Crystal record: Ta4NbVN6 (P-6)

This crystal was derived from Ta2NbN3 (P-6; itself made from TaN by substitution) by making a 1 + 1 superlattice of Nb and V (0001) planes.

Structure relaxed by PBEsol in the program Quantum ESPRESSO. Relaxed separately: the machine-learned potential SevenNet-0.

Computing times, on virtual CPUs of a shared server
Method | k-points | One run
PBEsol (Quantum ESPRESSO) | 7×7×6 | 2.4 min on 8 CPUs
r2SCAN (VASP) | 7×7×6 | not given
SevenNet-0 | n/a | under 1 s on 1 CPU
One run is the wall time to compute the 12-atom cell from scratch, at fixed geometry with those k-points, plus any analysis of its bands, orbitals and charges, which differs between methods.

The density of states is a broadened average over interpolated bands, and can be 20% or more from the value at the Fermi level itself.

Hexagonal, P-6 (No. 174), with a = 5.137 Å, c = 5.707 Å
N 6l (0.3314, 0.0591, 0.245)
V 1a (0, 0, 0)
Nb 1b (0, 0, 1/2)
Ta 2h (1/3, 2/3, 0.250), 1e (2/3, 1/3, 0), 1f (2/3, 1/3, 1/2)

Property | Method and value
Formation energy (eV/atom) | PBEsol gives −1.336, SevenNet-0 gives −0.911
Volume per atom (Å³) | PBEsol gives 10.87, SevenNet-0 gives 11.37
Bulk modulus (GPa) | SevenNet-0 gives 287
Density of states within 0.4 eV of E_F (states/eV per atom) | PBEsol gives 0.16

It has no band gap in PBEsol, and the states at the Fermi level are mainly Ta d and V d.

At 0 K, SevenNet-0 finds no imaginary vibration in a supercell of 48 atoms.